Relaxed structures: HfCrRuAl

Films of HfCrRuAl with (110) faces were cut to different thicknesses. Each has the bulk's composition, and bare surfaces. The in-plane lattice was held at the bulk's, and all atoms relaxed.

HfCrRuAl (F-43m), spin-polarized, relaxed in PBEsol:
{"group": "F-43m", "cell": {"a": 6.226}, "sites": [["Al", "4b", 0, 0, 0.5], ["Cr", "4c", 0.25, 0.25, 0.25], ["Hf", "4a", 0, 0, 0], ["Ru", "4d", 0.25, 0.25, 0.75]]}

The (110) surface of HfCrRuAl (F-43m), 6.6 Å film, spin-polarized, relaxed in PBEsol:
12
Lattice="6.2261 0 0 0 4.4025 0 0 0 17.4025" pbc="T T F"
Cr 4.76 0 6.481
Al 0.032 2.201 6.525
Hf 3.062 2.201 6.541
Ru 1.494 0 6.649
Al 3.117 0 8.701
Hf 6.215 0 8.701
Cr 1.596 2.201 8.701
Ru 4.618 2.201 8.701
Ru 1.494 0 10.754
Cr 4.76 0 10.921
Al 0.032 2.201 10.878
Hf 3.062 2.201 10.862

The (110) surface of HfCrRuAl (F-43m), 6.6 Å film, spin-polarized, relaxed in r2SCAN:
12
Lattice="6.2782 0 0 0 4.4393 0 0 0 17.4025" pbc="T T F"
Cr 4.794 0 6.44
Al 0.025 2.22 6.492
Hf 3.109 2.22 6.472
Ru 1.525 0 6.626
Al 3.138 0 8.701
Hf 6.255 0 8.701
Cr 1.597 2.22 8.701
Ru 4.632 2.22 8.701
Ru 1.525 0 10.776
Al 0.025 2.22 10.91
Hf 3.109 2.22 10.93
Cr 4.794 0 10.962

The (110) surface of HfCrRuAl (F-43m), 11.0 Å film, spin-polarized, relaxed in PBEsol:
20
Lattice="6.2261 0 0 0 4.4025 0 0 0 21.8051" pbc="T T F"
Cr 4.804 0 6.487
Al 0.026 2.201 6.462
Hf 3.098 2.201 6.507
Ru 1.486 0 6.678
Al 3.119 0 8.672
Hf 6.212 0 8.739
Cr 1.566 2.201 8.667
Ru 4.63 2.201 8.685
Ru 1.552 0 10.903
Cr 4.629 0 10.903
Hf 3.093 2.201 10.903
Al 6.22 2.201 10.903
Al 3.119 0 13.133
Hf 6.212 0 13.066
Cr 1.566 2.201 13.138
Ru 4.63 2.201 13.12
Ru 1.486 0 15.127
Cr 4.804 0 15.318
Al 0.026 2.201 15.343
Hf 3.098 2.201 15.298

The (110) surface of HfCrRuAl (F-43m), 11.0 Å film, spin-polarized, relaxed in r2SCAN:
20
Lattice="6.2782 0 0 0 4.4393 0 0 0 21.8051" pbc="T T F"
Cr 4.815 0 6.421
Hf 3.117 2.22 6.44
Al 0.034 2.22 6.456
Ru 1.529 0 6.616
Al 3.143 0 8.644
Hf 6.264 0 8.701
Cr 1.58 2.22 8.671
Ru 4.669 2.22 8.662
Ru 1.562 0 10.903
Cr 4.668 0 10.903
Hf 3.124 2.22 10.903
Al 6.265 2.22 10.903
Hf 6.264 0 13.104
Cr 1.58 2.22 13.134
Ru 4.669 2.22 13.143
Al 3.143 0 13.161
Ru 1.529 0 15.189
Al 0.034 2.22 15.349
Cr 4.815 0 15.384
Hf 3.117 2.22 15.365

The (110) surface of HfCrRuAl (F-43m), 15.4 Å film, spin-polarized, relaxed in PBEsol:
28
Lattice="6.2261 0 0 0 4.4025 0 0 0 26.2076" pbc="T T F"
Cr 4.805 0 6.499
Al 0.032 2.201 6.462
Hf 3.104 2.201 6.49
Ru 1.496 0 6.679
Al 3.121 0 8.676
Hf 6.222 0 8.74
Cr 1.573 2.201 8.668
Ru 4.634 2.201 8.684
Ru 1.549 0 10.924
Cr 4.644 0 10.904
Hf 3.1 2.201 10.898
Al 6.217 2.201 10.898
Al 3.103 0 13.104
Hf 6.207 0 13.104
Cr 1.544 2.201 13.104
Ru 4.658 2.201 13.104
Ru 1.549 0 15.284
Cr 4.644 0 15.304
Hf 3.1 2.201 15.31
Al 6.217 2.201 15.31
Al 3.121 0 17.532
Hf 6.222 0 17.467
Cr 1.573 2.201 17.54
Ru 4.634 2.201 17.524
Ru 1.496 0 19.529
Cr 4.805 0 19.709
Al 0.032 2.201 19.746
Hf 3.104 2.201 19.718

The (110) surface of HfCrRuAl (F-43m), 19.8 Å film, spin-polarized, relaxed in PBEsol:
36
Lattice="6.2261 0 0 0 4.4025 0 0 0 30.6102" pbc="T T F"
Cr 4.807 0 6.496
Al 0.036 2.201 6.459
Hf 3.107 2.201 6.485
Ru 1.501 0 6.677
Al 3.124 0 8.674
Hf 6.225 0 8.738
Cr 1.577 2.201 8.666
Ru 4.637 2.201 8.683
Ru 1.552 0 10.925
Cr 4.647 0 10.904
Hf 3.102 2.201 10.896
Al 6.22 2.201 10.896
Al 3.104 0 13.107
Hf 6.212 0 13.104
Cr 1.546 2.201 13.103
Ru 4.659 2.201 13.104
Ru 1.545 0 15.305
Cr 4.66 0 15.305
Hf 3.103 2.201 15.305
Al 6.217 2.201 15.305
Al 3.104 0 17.504
Hf 6.212 0 17.507
Cr 1.546 2.201 17.508
Ru 4.659 2.201 17.506
Ru 1.552 0 19.685
Cr 4.647 0 19.706
Hf 3.102 2.201 19.714
Al 6.22 2.201 19.714
Al 3.124 0 21.936
Hf 6.225 0 21.873
Cr 1.577 2.201 21.944
Ru 4.637 2.201 21.927
Ru 1.501 0 23.933
Cr 4.807 0 24.114
Hf 3.107 2.201 24.125
Al 0.036 2.201 24.151

The (110) surface of HfCrRuAl (F-43m), 19.8 Å film, spin-polarized, relaxed in r2SCAN:
36
Lattice="6.2782 0 0 0 4.4393 0 0 0 30.6102" pbc="T T F"
Cr 4.811 0 6.393
Al 0.042 2.22 6.417
Hf 3.12 2.22 6.396
Ru 1.538 0 6.579
Al 3.15 0 8.61
Cr 1.588 2.22 8.634
Ru 4.679 2.22 8.621
Hf 6.276 0 8.663
Ru 1.567 0 10.881
Cr 4.688 0 10.863
Hf 3.133 2.22 10.861
Al 6.271 2.22 10.862
Al 3.13 0 13.087
Hf 6.267 0 13.082
Cr 1.561 2.22 13.084
Ru 4.7 2.22 13.084
Ru 1.559 0 15.305
Cr 4.701 0 15.305
Hf 3.13 2.22 15.305
Al 6.27 2.22 15.305
Al 3.13 0 17.523
Hf 6.267 0 17.528
Cr 1.561 2.22 17.526
Ru 4.7 2.22 17.526
Ru 1.567 0 19.729
Cr 4.688 0 19.747
Hf 3.133 2.22 19.749
Al 6.271 2.22 19.749
Hf 6.276 0 21.947
Al 3.15 0 22
Cr 1.588 2.22 21.976
Ru 4.679 2.22 21.989
Ru 1.538 0 24.031
Cr 4.811 0 24.217
Al 0.042 2.22 24.193
Hf 3.12 2.22 24.215
